Trigonal Al2B4N5As from first principles

The starting structure is that of BN (P6_3mc), with 1/3 of the B replaced by Al and 1/6 of the N replaced by As in one ordered arrangement.

Method
Structure relaxed by r2SCAN in the program VASP. Also run on that structure: the hybrid HSE06 (VASP). Relaxed separately: PBEsol (VASP).

Computing times, on virtual CPUs of a shared Intel Xeon server
Method | k-points | One run
r2SCAN (VASP) | 6×6×6 | 3.2 min on 1 CPU
PBEsol (VASP) | 6×6×6 | 73 s on 1 CPU
MS2 (VASP) | 6×6×6 | 4.5 min on 1 CPU
B3PW91 (VASP) | 3×3×3 | 2.6 min on 2 CPUs
HSE06 (VASP) | 3×3×3 | 2.7 min on 2 CPUs
One run is the wall time to compute the 12-atom cell from scratch, at fixed geometry with those k-points, plus any analysis of its bands, orbitals and charges, which differs between methods.

The thermal expansion is from quasi-harmonic theory to first order, for the perfect crystal. Against 74 measured crystals, r2SCAN's mean coefficient was typically 10% off, and one time in ten 30% or more. PBEsol's was no worse, at 9% and 21%. The phonons were computed in supercells, with k-meshes of their own. The learned potential's expansion is only a rough guide: typically 10% off PBEsol's, and at times a third or more.

Properties
Property | r2SCAN | HSE06 | PBEsol
Band gap (eV) | 3.74 | 4.37 | 3.11
Formation energy (eV/atom) | −0.859 | n/a | −0.815
Volume per atom (Å³) | 9.08 | n/a | 9.06
Mean linear thermal expansion coefficient at 300 K (10⁻⁶/K) | 3.60 | n/a | 3.48

In r2SCAN the gap is indirect; the valence edge is mainly N p and As p.

Stability
At 0 K, r2SCAN finds no imaginary vibration at the zone centre.

Structure
Trigonal, R3 (No. 146, hexagonal axes), with a = 4.991 Å, c = 15.150 Å
B 9b (0.0426, 0.3392, 0.1573), 3a (0, 0, 0.3688)
N 3a (0, 0, 0.5287), 9b (0.0335, 0.3869, 0.0474), 3a (0, 0, 0.1686)
Al 3a (0, 0, 0.6610), 3a (0, 0, 0.0333)
As 3a (0, 0, 0.8754)